Relaxed structures: LaPd5P

In LaPd5P, one P atom in 4 was replaced by As or Se. All runs used one cell of 28 atoms, in which the atoms and the lattice relaxed.

LaPd5P (P4/mmm), relaxed in PBEsol (our DFT code):
{"group": "P4/mmm", "cell": {"a": 4.046, "c": 7.11}, "sites": [["La", "1a", 0, 0, 0], ["P", "1d", 0.5, 0.5, 0.5], ["Pd", "1c", 0.5, 0.5, 0], ["Pd", "4i", 0, 0.5, 0.3063]]}

LaPd5P (P4/mmm), relaxed in vdW-DF3-opt1 (Quantum ESPRESSO):
{"group": "P4/mmm", "cell": {"a": 4.073, "c": 7.158}, "sites": [["La", "1a", 0, 0, 0], ["P", "1d", 0.5, 0.5, 0.5], ["Pd", "1c", 0.5, 0.5, 0], ["Pd", "4i", 0, 0.5, 0.3059]]}

LaPd5P (P4/mmm), relaxed in r2SCAN+rVV10 (our DFT code):
{"group": "P4/mmm", "cell": {"a": 4.069, "c": 7.148}, "sites": [["La", "1a", 0, 0, 0], ["P", "1d", 0.5, 0.5, 0.5], ["Pd", "1c", 0.5, 0.5, 0], ["Pd", "4i", 0, 0.5, 0.3066]]}

LaPd5P (P4/mmm), relaxed in HSE06 (our DFT code):
{"group": "P4/mmm", "cell": {"a": 4.08, "c": 7.168}, "sites": [["La", "1a", 0, 0, 0], ["P", "1d", 0.5, 0.5, 0.5], ["Pd", "1c", 0.5, 0.5, 0], ["Pd", "4i", 0, 0.5, 0.3072]]}

As substituting for P in LaPd5P (P4/mmm), 1 in 4, relaxed in r2SCAN (our DFT code):
{"group": "I4/mmm", "cell": {"a": 8.213, "c": 14.38}, "sites": [["As", "2b", 0, 0, 0.5], ["La", "8f", 0.25, 0.25, 0.25], ["P", "2a", 0, 0, 0], ["P", "4c", 0, 0.5, 0], ["Pd", "4d", 0, 0.5, 0.25], ["Pd", "4e", 0, 0, 0.2516], ["Pd", "16n", 0, 0.2481, 0.0965], ["Pd", "16n", 0, 0.2569, 0.4017]]}

As substituting for P in LaPd5P (P4/mmm), 1 in 4, relaxed in PBEsol (our DFT code):
{"group": "I4/mmm", "cell": {"a": 8.131, "c": 14.227}, "sites": [["As", "2b", 0, 0, 0.5], ["La", "8f", 0.25, 0.25, 0.25], ["P", "2a", 0, 0, 0], ["P", "4c", 0, 0.5, 0], ["Pd", "4d", 0, 0.5, 0.25], ["Pd", "4e", 0, 0, 0.2514], ["Pd", "16n", 0, 0.2482, 0.0969], ["Pd", "16n", 0, 0.2565, 0.4013]]}

As substituting for P in LaPd5P (P4/mmm), 1 in 4, relaxed in vdW-DF3-opt1 (Quantum ESPRESSO):
{"group": "I4/mmm", "cell": {"a": 8.187, "c": 14.323}, "sites": [["As", "2b", 0, 0, 0.5], ["La", "8f", 0.25, 0.25, 0.25], ["P", "2a", 0, 0, 0], ["P", "4c", 0, 0.5, 0], ["Pd", "4d", 0, 0.5, 0.25], ["Pd", "4e", 0, 0, 0.2515], ["Pd", "16n", 0, 0.2481, 0.0971], ["Pd", "16n", 0, 0.2568, 0.401]]}

As substituting for P in LaPd5P (P4/mmm), 1 in 4, relaxed in r2SCAN+rVV10 (our DFT code):
{"group": "I4/mmm", "cell": {"a": 8.177, "c": 14.301}, "sites": [["As", "2b", 0, 0, 0.5], ["La", "8f", 0.25, 0.25, 0.25], ["P", "2a", 0, 0, 0], ["P", "4c", 0, 0.5, 0], ["Pd", "4d", 0, 0.5, 0.25], ["Pd", "4e", 0, 0, 0.2515], ["Pd", "16n", 0, 0.2482, 0.0968], ["Pd", "16n", 0, 0.2566, 0.4014]]}

As substituting for P in LaPd5P (P4/mmm), 1 in 4, relaxed in HSE06 (our DFT code):
{"group": "I4/mmm", "cell": {"a": 8.202, "c": 14.339}, "sites": [["As", "2b", 0, 0, 0.5], ["La", "8f", 0.25, 0.25, 0.25], ["P", "2a", 0, 0, 0], ["P", "4c", 0, 0.5, 0], ["Pd", "4d", 0, 0.5, 0.25], ["Pd", "4e", 0, 0, 0.2519], ["Pd", "16n", 0, 0.2479, 0.0964], ["Pd", "16n", 0, 0.2569, 0.4019]]}

Se substituting for P in LaPd5P (P4/mmm), 1 in 4, relaxed in r2SCAN (our DFT code):
{"group": "I4/mmm", "cell": {"a": 8.247, "c": 14.36}, "sites": [["La", "8f", 0.25, 0.25, 0.25], ["P", "2a", 0, 0, 0], ["P", "4c", 0, 0.5, 0], ["Pd", "4d", 0, 0.5, 0.25], ["Pd", "4e", 0, 0, 0.2519], ["Pd", "16n", 0, 0.2468, 0.0965], ["Pd", "16n", 0, 0.261, 0.4005], ["Se", "2b", 0, 0, 0.5]]}

Se substituting for P in LaPd5P (P4/mmm), 1 in 4, relaxed in PBEsol (our DFT code):
{"group": "I4/mmm", "cell": {"a": 8.154, "c": 14.225}, "sites": [["La", "8f", 0.25, 0.25, 0.25], ["P", "2a", 0, 0, 0], ["P", "4c", 0, 0.5, 0], ["Pd", "4d", 0, 0.5, 0.25], ["Pd", "4e", 0, 0, 0.2519], ["Pd", "16n", 0, 0.2471, 0.0967], ["Pd", "16n", 0, 0.2598, 0.4005], ["Se", "2b", 0, 0, 0.5]]}

Se substituting for P in LaPd5P (P4/mmm), 1 in 4, relaxed in vdW-DF3-opt1 (Quantum ESPRESSO):
{"group": "I4/mmm", "cell": {"a": 8.212, "c": 14.315}, "sites": [["La", "8f", 0.25, 0.25, 0.25], ["P", "2a", 0, 0, 0], ["P", "4c", 0, 0.5, 0], ["Pd", "4d", 0, 0.5, 0.25], ["Pd", "4e", 0, 0, 0.252], ["Pd", "16n", 0, 0.247, 0.097], ["Pd", "16n", 0, 0.2599, 0.4002], ["Se", "2b", 0, 0, 0.5]]}

Se substituting for P in LaPd5P (P4/mmm), 1 in 4, relaxed in r2SCAN+rVV10 (our DFT code):
{"group": "I4/mmm", "cell": {"a": 8.207, "c": 14.289}, "sites": [["La", "8f", 0.25, 0.25, 0.25], ["P", "2a", 0, 0, 0], ["P", "4c", 0, 0.5, 0], ["Pd", "4d", 0, 0.5, 0.25], ["Pd", "4e", 0, 0, 0.2518], ["Pd", "16n", 0, 0.247, 0.0967], ["Pd", "16n", 0, 0.2603, 0.4004], ["Se", "2b", 0, 0, 0.5]]}

Se substituting for P in LaPd5P (P4/mmm), 1 in 4, relaxed in HSE06 (our DFT code):
{"group": "I4/mmm", "cell": {"a": 8.242, "c": 14.293}, "sites": [["La", "8f", 0.25, 0.25, 0.25], ["P", "2a", 0, 0, 0], ["P", "4c", 0, 0.5, 0], ["Pd", "4d", 0, 0.5, 0.25], ["Pd", "4e", 0, 0, 0.252], ["Pd", "16n", 0, 0.2467, 0.0965], ["Pd", "16n", 0, 0.2609, 0.4008], ["Se", "2b", 0, 0, 0.5]]}
